Crystal record: In3Al2P4N (Imm2)

In3Al2P4N was modelled from In3Al2P4As (Imm2; itself made from InP by substitution) by replacing As by N.

We optimised the atoms and lattice with plane-wave r2SCAN, keeping the symmetry. We then ran the hybrid HSE06 on the result.

Computing times, on virtual CPUs of a shared AMD EPYC server
Method | k-points | One run
r2SCAN | 6×6×6 | 80 s on 1 CPU
HSE06 | 4×4×4 | 66 s on 2 CPUs
DSH+SOC | 4×4×4 | 3.5 min on 6 CPUs
One run is the wall time to compute the 10-atom cell from scratch, at fixed geometry with those k-points, plus any analysis of its bands, orbitals and charges, which differs between methods. One run of DSH+SOC leaves out the run for its permittivity.

The formation energy's elemental references include orthorhombic P. For the thermal conductivity, force constants were fitted to randomly displaced supercells, with k-meshes of their own, for the phonons' Boltzmann equation with three-phonon, four-phonon and isotope scattering. The crystal is perfect, ordered and at its 0 K volume, and conduction and scattering by electrons are left out. With r2SCAN or PBEsol, half of about 90 measured crystals came within a fifth and nine in ten within a factor of 2, not counting the softest and most anharmonic, for which no value is given. A random alloy can conduct several times less than an ordered one, and tens of times less if its masses differ widely. A learned potential lacks long-range dipole forces, and is typically 10 to 25% from DFT.

The crystal is orthorhombic (Imm2). Its primitive cell in fractional coordinates:
a, b, c = 3.866, 3.973, 13.941 Å; α, β, γ = 98.19°, 82.03°, 90°
Al 0.7981 0.2019 0.4038
Al 0.5868 0.4132 0.8264
P 0.8459 0.6541 0.3081
P 0.2486 0.2514 0.5029
P 0.6332 0.8668 0.7335
P 0.4612 0.0388 0.0776
N 0.06 0.44 0.8801
In 0.0197 0.9803 0.9606
In 0.405 0.595 0.1899
In 0.1915 0.8085 0.617

At 0 K, r2SCAN finds no imaginary vibration at the zone centre.

Property | r2SCAN | HSE06
Band gap (eV) | 1.06 | 1.41
Formation energy (eV/atom) | −0.427 | n/a
Volume per atom (Å³) | 20.99 | n/a
Mean lattice thermal conductivity at 300 K (W/(m K)) | 15.8 | n/a

In r2SCAN the gap is direct; the valence edge is mainly P p. PBEsol in a DFT program disagrees on the formation energy, giving −0.285 eV/atom. The machine-learned potential PET-OMAD-S disagrees on the formation energy, giving −0.287 eV/atom. The tight-binding model GFN1-xTB has no result, as it failed a test of convergence.